Ba2Pd2Si3Ge3 (C2)

This crystal was modelled from BaPdSi3 (I4mm) by replacing 50% of the Si by Ge in an ordered pattern.

The geometry is from PBEsol (our DFT code, 420 eV cutoff) under symmetry constraints. Values from the hybrid HSE06 (our DFT code) and the machine-learned potential PET-OMat-S follow a separate relaxation.

Computing times, on virtual CPUs of a shared AMD EPYC server
Method | k-points | One run
PBEsol (our DFT code) | 6×6×5 | 80 s on 1 CPU
r2SCAN (our DFT code) | 6×6×5 | 79 s on 1 CPU
HISS (our DFT code) | 6×6×5 | 1.7 min on 6 CPUs
HSE06 (our DFT code) | 6×6×5 | 1.7 min on 6 CPUs
PET-OMat-S | n/a | under 1 s on 1 CPU
One run is the wall time to compute the 10-atom cell from scratch, at fixed geometry with those k-points, plus any analysis of its bands, orbitals and charges, which differs between methods.

HSE06 tends to make a metal's bands too wide and its moments too large, so a GGA is often nearer to measurement. The density of states is a broadened average over interpolated bands, and can be 20% or more from the value at the Fermi level itself.

data_Ba2Pd2Si3Ge3
_symmetry_space_group_name_H-M 'C2'
_symmetry_Int_Tables_number 5
_cell_length_a 6.329
_cell_length_b 10.081
_cell_length_c 6.315
_cell_angle_alpha 90
_cell_angle_beta 90.6
_cell_angle_gamma 90
loop_
_atom_site_label
_atom_site_fract_x
_atom_site_fract_y
_atom_site_fract_z
Si1 0.2565 0.3569 0.7429
Ge1 0 0.9963 0
Ge2 0 0.4969 0.5
Ge3 0 0.4971 0
Si2 0 0.9951 0.5
Pd1 0.2437 0.1103 0.7432
Ba1 0.2484 0.2508 0.2477

Property | PBEsol | HSE06 | PET-OMat-S
Formation energy (eV/atom) | −0.610 | −0.565 | −0.504
Volume per atom (Å³) | 20.15 | 20.61 | 21.23
Bulk modulus (GPa) | 86 | n/a | 69
Density of states within 0.4 eV of E_F (states/eV per atom) | 0.34 | 0.30 | n/a
Shear modulus (GPa) | 47 | n/a | 36

It has no band gap in PBEsol. It has none in HISS or HSE06 either. VdW-DF2 in the program VASP disagrees on the volume per atom, giving 23.58 Å³. BLYP in the program VASP disagrees on the volume per atom, giving 22.83 Å³.

At 0 K, PBEsol finds no imaginary vibration at the zone centre. Its PBEsol energy of mixing from BaPdSi3 and BaPdGe3 in the I4mm structure is +7 meV/atom.